Relaxed structures: CdSnO2

Hydrostatic pressure was applied to CdSnO2. The atoms and the lattice relaxed at each pressure.

CdSnO2 (P4/nmm), unstable to distortion according to a learned potential, relaxed in r2SCAN+D3(BJ) (VASP):
{"group": "P4/nmm", "origin": 2, "cell": {"a": 4.011, "c": 7.908}, "sites": [["Cd", "2c", 0.25, 0.25, 0.4093], ["O", "4f", 0.25, 0.75, 0.2929], ["Sn", "2c", 0.25, 0.25, 0.8426]]}

CdSnO2 (P4/nmm), at 0.5 GPa, relaxed in r2SCAN+D3(BJ) (VASP):
{"group": "P4/nmm", "origin": 2, "cell": {"a": 4.004, "c": 7.837}, "sites": [["Cd", "2c", 0.25, 0.25, 0.4103], ["O", "4f", 0.25, 0.75, 0.2922], ["Sn", "2c", 0.25, 0.25, 0.8448]]}

CdSnO2 (P4/nmm), at 0.5 GPa, relaxed in PBE+D3(BJ) (VASP):
{"group": "P4/nmm", "origin": 2, "cell": {"a": 4.046, "c": 7.826}, "sites": [["Cd", "2c", 0.25, 0.25, 0.4062], ["O", "4f", 0.25, 0.75, 0.2884], ["Sn", "2c", 0.25, 0.25, 0.8488]]}

CdSnO2 (P4/nmm), at 0.5 GPa, relaxed in r2SCAN+rVV10 (VASP):
{"group": "P4/nmm", "origin": 2, "cell": {"a": 4.003, "c": 7.824}, "sites": [["Cd", "2c", 0.25, 0.25, 0.4117], ["O", "4f", 0.25, 0.75, 0.2927], ["Sn", "2c", 0.25, 0.25, 0.8448]]}

CdSnO2 (P4/nmm), at 0.5 GPa, relaxed in LDA (SIESTA):
{"group": "P4/nmm", "origin": 2, "cell": {"a": 3.975, "c": 7.61}, "sites": [["Cd", "2c", 0.25, 0.25, 0.4186], ["O", "4f", 0.25, 0.75, 0.296], ["Sn", "2c", 0.25, 0.25, 0.8494]]}

CdSnO2 (P4/nmm), at 1 GPa, relaxed in r2SCAN+D3(BJ) (VASP):
{"group": "P4/nmm", "origin": 2, "cell": {"a": 3.997, "c": 7.774}, "sites": [["Cd", "2c", 0.25, 0.25, 0.4113], ["O", "4f", 0.25, 0.75, 0.2915], ["Sn", "2c", 0.25, 0.25, 0.8467]]}

CdSnO2 (P4/nmm), at 1 GPa, relaxed in PBE+D3(BJ) (VASP):
{"group": "P4/nmm", "origin": 2, "cell": {"a": 4.038, "c": 7.761}, "sites": [["Cd", "2c", 0.25, 0.25, 0.4074], ["O", "4f", 0.25, 0.75, 0.2879], ["Sn", "2c", 0.25, 0.25, 0.8507]]}

CdSnO2 (P4/nmm), at 1 GPa, relaxed in r2SCAN+rVV10 (VASP):
{"group": "P4/nmm", "origin": 2, "cell": {"a": 3.996, "c": 7.762}, "sites": [["Cd", "2c", 0.25, 0.25, 0.4125], ["O", "4f", 0.25, 0.75, 0.292], ["Sn", "2c", 0.25, 0.25, 0.8468]]}

CdSnO2 (P4/nmm), at 1 GPa, relaxed in LDA (SIESTA):
{"group": "P4/nmm", "origin": 2, "cell": {"a": 3.969, "c": 7.562}, "sites": [["Cd", "2c", 0.25, 0.25, 0.4191], ["O", "4f", 0.25, 0.75, 0.2951], ["Sn", "2c", 0.25, 0.25, 0.8512]]}

CdSnO2 (P4/nmm), at 1.5 GPa, relaxed in r2SCAN+D3(BJ) (VASP):
{"group": "P4/nmm", "origin": 2, "cell": {"a": 3.991, "c": 7.719}, "sites": [["Cd", "2c", 0.25, 0.25, 0.4123], ["O", "4f", 0.25, 0.75, 0.291], ["Sn", "2c", 0.25, 0.25, 0.8484]]}

CdSnO2 (P4/nmm), at 1.5 GPa, relaxed in PBE+D3(BJ) (VASP):
{"group": "P4/nmm", "origin": 2, "cell": {"a": 4.031, "c": 7.702}, "sites": [["Cd", "2c", 0.25, 0.25, 0.4086], ["O", "4f", 0.25, 0.75, 0.2875], ["Sn", "2c", 0.25, 0.25, 0.8523]]}

CdSnO2 (P4/nmm), at 1.5 GPa, relaxed in r2SCAN+rVV10 (VASP):
{"group": "P4/nmm", "origin": 2, "cell": {"a": 3.99, "c": 7.708}, "sites": [["Cd", "2c", 0.25, 0.25, 0.4134], ["O", "4f", 0.25, 0.75, 0.2914], ["Sn", "2c", 0.25, 0.25, 0.8485]]}

CdSnO2 (P4/nmm), at 1.5 GPa, relaxed in LDA (SIESTA):
{"group": "P4/nmm", "origin": 2, "cell": {"a": 3.964, "c": 7.516}, "sites": [["Cd", "2c", 0.25, 0.25, 0.4195], ["O", "4f", 0.25, 0.75, 0.2944], ["Sn", "2c", 0.25, 0.25, 0.8529]]}
